Crystal record: Dy2Co7B3 (P6/mmm)

The starting structure is Materials Project mp-569158.

VASP relaxed the atoms and the lattice in PBE, with PBE PAW potentials (B, Co, Dy_3), a 520 eV cutoff, Gaussian smearing of 0.1 eV and 6×6×2 k-points along the computed cell's own vectors. The spins are collinear and spin–orbit coupling is left out, so no moment has an orbital part. An atom's moment is the part within a sphere round it, so the atoms' moments needn't add up to the cell's. In a test, such moments on V to Ni lay typically 0.2 to 0.4 μB from measured ordered moments. In a test, a search of spin orders like the one below ended with antiparallel spins for three in four known antiferromagnets, and with parallel ones for seven in eight ferromagnets.

Computing times, on virtual CPUs of a shared Intel Xeon server
Method | k-points | Work | Runs | Total CPU time
PBE (VASP) | 6×6×2 | 1 cell of 24 atoms, relaxed | 5 | 4.1 h
A total includes any relaxation, mostly from another method's geometry, and further runs for band edges, spin states, other properties or references, whose cells and meshes can differ.

The 4f electrons of Dy are frozen in the core, as in Dy³⁺, so no computed moment includes theirs. By Hund's rules the free ion has 10 μB, from spin and orbit together, and a crystal's field can lower that. The PBE formation energy is against the pure elements, each relaxed by the same method, and has no fitted corrections. In a test on known compounds, such values lay typically 0.05 eV per atom from measured enthalpies, and over 0.18 in one case of ten. It doesn't show whether the crystal is stable against other compounds.

The crystal is hexagonal (P6/mmm). Its 24-atom cell in JSON:
{"lattice_angstrom": [[5.018, 0.0, 0.0], [-2.509, 4.3458, 0.0], [0.0, 0.0, 12.7362]], "species": ["B", "B", "B", "B", "B", "B", "Co", "Co", "Co", "Co", "Co", "Co", "Co", "Co", "Co", "Co", "Co", "Co", "Co", "Co", "Dy", "Dy", "Dy", "Dy"], "fractional": [[0.3333, 0.6667, 0.7315], [0.6667, 0.3333, 0.7315], [0.6667, 0.3333, 0.2685], [0.3333, 0.6667, 0.5], [0.3333, 0.6667, 0.2685], [0.6667, 0.3333, 0.5], [0.0, 0.5, 0.6157], [0.0, 0.5, 0.8452], [0.5, 0.0, 0.8452], [0.5, 0.0, 0.3843], [0.5, 0.5, 0.6157], [0.5, 0.5, 0.1548], [0.5, 0.5, 0.8452], [0.5, 0.0, 0.1548], [0.0, 0.5, 0.3843], [0.0, 0.5, 0.1548], [0.5, 0.0, 0.6157], [0.6667, 0.3333, 0.0], [0.3333, 0.6667, 0.0], [0.5, 0.5, 0.3843], [0.0, 0.0, 0.2608], [0.0, 0.0, 0.5], [0.0, 0.0, 0.0], [0.0, 0.0, 0.7392]]}

Spin moments in μB, without the 4f electrons of Dy, in the same order of atoms:
PBE: −0.02 −0.02 −0.02 −0.01 −0.02 −0.01 0.13 0.71 0.71 0.13 0.13 0.71 0.71 0.71 0.13 0.71 0.13 1.63 1.63 0.13 −0.12 −0.02 −0.22 −0.12

Net spin moment of the 24-atom cell, without the 4f electrons of Dy: PBE gives 7.56 μB
Formation energy: PBE gives −0.407 eV/atom
Volume: PBE gives 11.57 Å³ per atom

In PBE the state given has parallel spins, and no gap or one of under 0.1 eV. Its spins started with sizes of 2.5 μB on Co. The crystal was first relaxed from a start with parallel spins, and two other patterns of signs were then tried at that geometry. The first state is the one given. The nearest other had no atom with a moment of 0.1 μB or more, with a net moment of 0.04 μB for this cell, and lay 37 meV per atom of Co above it. An order that wasn't tried may lie lower. The relaxation kept the symmetry of the atoms and their starting spins. Any distortions of under 0.02 Å were then averaged out.

The measured lattice constant a is 5.04 Å (Zlotea et al., 2002), while PBE gives 5.018 Å. The measured lattice constant c is 12.796 Å (Zlotea et al., 2002), while PBE gives 12.736 Å.